Tetragonal AuCu2GaS4 from first principles

The starting structure is a calculated one from the Alexandria database (agm004852718).

How was it computed?
The geometry is from r2SCAN (VASP, 500 eV cutoff) under symmetry constraints. Values from PBEsol (GPAW) and the machine-learned potential PET-OMat-S follow a separate relaxation.

Computing times, on virtual CPUs of a shared AMD EPYC server
Method | k-points | One run
r2SCAN (VASP) | 10×10×10 | not given
PBEsol (GPAW) | 10×10×10 | 3.3 min on 4 CPUs
MS2 (VASP) | 10×10×10 | not given
MS-PBEl (VASP) | 10×10×10 | not given
HSE06 (VASP) | 8×8×8 | not given
PET-OMat-S | n/a | under 1 s on 1 CPU
PBEsol+DMFT (w2dynamics) | 8×8×8 | not given
One run is the wall time to compute the 8-atom cell from scratch, at fixed geometry with those k-points, plus any analysis of its bands, orbitals and charges, which differs between methods. HSE06 (VASP) takes its exact exchange from every second k-point along each axis. DMFT's k-points and times are for primitive cells, which can have fewer atoms, and one run covers its bands and all the iterations of its loop.

The formation energy's elemental references include the S8 molecule. Optical values are for the mean permittivity over polarisations, from direct transitions, broadened by 0.1 eV or more, and lack excitons, local fields and phonons. They have a k-mesh of their own (14×14×14), which can leave them a few per cent off. Free electrons have Gaussian fillings of 0.2 eV here, and an assumed damping of 0.1 eV. In tests on transparent crystals, the index at 589 nm was typically 11% too high in PBEsol and 6% too high in r2SCAN. In tests on known metals, the reflectance of orange or red light was typically 5 points off, but up to 30 in coloured ones such as copper and gold. In tests on known crystals, the index and extinction at 193 nm were typically 0.1 off, and at times 0.6. The k-mesh alone can make changes of about 3% in the density of states, so its trend here is hardly resolved.

Where are the atoms?
The crystal is tetragonal (I-42m). Its primitive cell in fractional coordinates:
a, b, c = 6.484, 6.484, 6.484 Å; α, β, γ = 130.8°, 130.8°, 72.13°
S 0.1296 0.6046 0
S 0.3954 0.3954 0.5251
S 0.6046 0.1296 0
S 0.8704 0.8704 0.4749
Cu 0.25 0.75 0.5
Cu 0.75 0.25 0.5
Ga 0.5 0.5 0
Au 0 0 0

What is known of its stability?
At 0 K, PET-OMat-S finds no imaginary vibration in a supercell of 64 atoms.

What does the calculation predict?
Property | Method and value
Formation energy (eV/atom) | r2SCAN gives −0.386, PBEsol gives −0.317, PET-OMat-S gives −0.296
Volume per atom (Å³) | r2SCAN gives 19.09, PBEsol gives 18.98, PET-OMat-S gives 19.56
Reflectance at 589 nm (%) | r2SCAN gives 2.3, PBEsol gives 4.6
Refractive index at 589 nm | r2SCAN gives 1.13, PBEsol gives 1.48
Extinction coefficient at 193 nm | r2SCAN gives 1.45, PBEsol gives 1.47
Bulk modulus (GPa) | PET-OMat-S gives 76

It has no band gap in r2SCAN, and the states at the Fermi level are mainly S p and Cu d. It has none in HSE06 either. Dynamical mean-field theory (PBEsol+DMFT in w2dynamics; U = 9.4 eV and J = 0.98 eV on Cu d; a static U of 3 eV on S p) describes the paramagnet at 600 K. Such results depend on U and J, and some true Mott insulators stay metals. The paramagnet is a Fermi liquid. It has a mass enhancement of 1.0 and no large unscreened d moment.